Relaxed structures: Ti

In pure Ti, one Ti atom in 27 was replaced by Mn or Hf. All runs used one cell of 27 atoms, in which the atoms and the lattice relaxed.

Mn substituting for Ti in Ti (Fm-3m), 1 in 27, spin-polarized, relaxed in PBEsol (Quantum ESPRESSO):
{"group": "Fm-3m", "cell": {"a": 12.125}, "sites": [["Mn", "4a", 0, 0, 0], ["Ti", "24e", 0, 0, 0.3344], ["Ti", "32f", 0.167, 0.167, 0.333], ["Ti", "48h", 0, 0.1659, 0.1659]]}

Hf substituting for Ti in Ti (Fm-3m), 1 in 27, relaxed in PBEsol (Quantum ESPRESSO):
{"group": "Fm-3m", "cell": {"a": 12.215}, "sites": [["Hf", "4a", 0, 0, 0], ["Ti", "24e", 0, 0, 0.3332], ["Ti", "32f", 0.1663, 0.1663, 0.3337], ["Ti", "48h", 0, 0.1686, 0.1686]]}
